Relaxed structures: VFeIrRh

One point defect at a time was put into VFeIrRh: Fe-on-Rh antisite; Ir vacancy. The perfect cell has 32 atoms. Its lattice was held, and the atoms relaxed.

VFeIrRh (I-4m2), spin-polarized, relaxed in PBEsol (doubtful):
{"group": "I-4m2", "cell": {"a": 3.791, "c": 7.16}, "sites": [["Fe", "2b", 0, 0, 0.5], ["Ir", "2d", 0, 0.5, 0.75], ["Rh", "2c", 0, 0.5, 0.25], ["V", "2a", 0, 0, 0]]}

VFeIrRh (I-4m2), spin-polarized, relaxed in r2SCAN (doubtful):
{"group": "I-4m2", "cell": {"a": 3.881, "c": 7.081}, "sites": [["Fe", "2b", 0, 0, 0.5], ["Ir", "2d", 0, 0.5, 0.75], ["Rh", "2c", 0, 0.5, 0.25], ["V", "2a", 0, 0, 0]]}

A neutral Fe-on-Rh antisite in VFeIrRh (I-4m2), 32-atom cell, spin-polarized, relaxed in PBEsol (doubtful):
32
Lattice="-7.5817 0 0 0 -7.5817 0 3.7909 -3.7909 7.1604" pbc="T T T"
V -3.77 -7.582 0.014
V -0.021 -7.582 0.014
Fe -5.686 -5.691 0.005
Fe -1.895 -5.712 0.009
Fe -5.686 -1.891 0.005
Fe -1.895 -1.869 0.009
Rh -5.686 -7.582 1.805
Fe -1.895 -7.582 1.804
Ir -3.761 -5.717 1.783
Ir -0.03 -5.717 1.783
Rh -5.686 -3.791 1.785
Rh -1.895 -3.791 1.79
Ir -3.761 -1.865 1.783
Ir -0.03 -1.865 1.783
V -1.895 -9.458 3.582
Fe -3.732 -7.582 3.562
Fe -0.059 -7.582 3.562
V -5.686 -5.687 3.575
V -1.895 -5.705 3.582
Fe -3.79 -3.791 3.578
Fe 0 -3.791 3.578
V -5.686 -1.895 3.575
Rh -3.795 -9.477 5.368
Rh 0.004 -9.477 5.368
Ir -1.895 -7.582 5.4
Ir 1.895 -7.582 5.356
Rh -3.795 -5.687 5.368
Rh 0.004 -5.687 5.368
Ir -1.895 -3.791 5.372
Ir 1.895 -3.791 5.365
V 0.015 -7.582 7.158
V 3.776 -7.582 7.158

A neutral Fe-on-Rh antisite in VFeIrRh (I-4m2), 32-atom cell, spin-polarized, relaxed in r2SCAN (doubtful):
32
Lattice="-7.7626 0 0 0 -7.7626 0 3.8813 -3.8813 7.0807" pbc="T T T"
Fe -5.822 -5.814 0.004
Fe -5.822 -1.949 0.004
Rh -5.822 -7.763 1.784
Fe -1.941 -7.763 1.81
Ir -3.852 -5.852 1.758
Ir -0.029 -5.852 1.758
Rh -5.822 -3.881 1.751
Rh -1.941 -3.881 1.77
Ir -3.852 -1.91 1.758
Ir -0.029 -1.91 1.758
Fe -3.861 -7.763 3.536
Fe -0.02 -7.763 3.536
V -5.822 -5.803 3.532
Fe -3.897 -3.881 3.539
Fe 0.016 -3.881 3.539
V -5.822 -1.96 3.532
V -1.941 -5.795 3.571
V -1.941 -1.967 3.571
Rh -3.886 -9.703 5.306
Rh 0.005 -9.703 5.306
Ir -1.941 -7.763 5.302
Ir 1.941 -7.763 5.286
Rh -3.886 -5.823 5.306
Rh 0.005 -5.823 5.306
Ir -1.941 -3.881 5.322
Ir 1.941 -3.881 5.35
Fe 1.941 -9.693 7.077
V 0.01 -7.763 7.075
V 3.871 -7.763 7.075
Fe 1.941 -5.832 7.077
V -3.866 -3.881 7.076
V -0.015 -3.881 7.076

A neutral Ir vacancy in VFeIrRh (I-4m2), 32-atom cell, spin-polarized, relaxed in PBEsol (doubtful):
{"group": "I-4m2", "cell": {"a": 7.582, "c": 14.321}, "sites": [["Fe", "8i", 0, 0.2465, 0.8768], ["Fe", "8i", 0, 0.2485, 0.3749], ["Ir", "2b", 0, 0, 0.5], ["Ir", "4f", 0, 0.5, 0.5021], ["Ir", "8h", 0.2499, 0.2501, 0.25], ["Rh", "2c", 0, 0.5, 0.25], ["Rh", "2d", 0, 0.5, 0.75], ["Rh", "4e", 0, 0, 0.2468], ["Rh", "8g", 0.2471, 0.2471, 0], ["V", "8i", 0, 0.2495, 0.1233], ["V", "8i", 0, 0.2502, 0.6262]]}

A neutral Ir vacancy in VFeIrRh (I-4m2), 32-atom cell, spin-polarized, relaxed in r2SCAN (doubtful):
{"group": "I-4m2", "cell": {"a": 7.763, "c": 14.161}, "sites": [["Fe", "8i", 0, 0.2429, 0.8776], ["Fe", "8i", 0, 0.2486, 0.3748], ["Ir", "2b", 0, 0, 0.5], ["Ir", "4f", 0, 0.5, 0.5039], ["Ir", "8h", 0.2497, 0.2503, 0.75], ["Rh", "2c", 0, 0.5, 0.25], ["Rh", "2d", 0, 0.5, 0.75], ["Rh", "4e", 0, 0, 0.2464], ["Rh", "8g", 0.2483, 0.2483, 0], ["V", "8i", 0, 0.2502, 0.6265], ["V", "8i", 0, 0.2533, 0.1236]]}
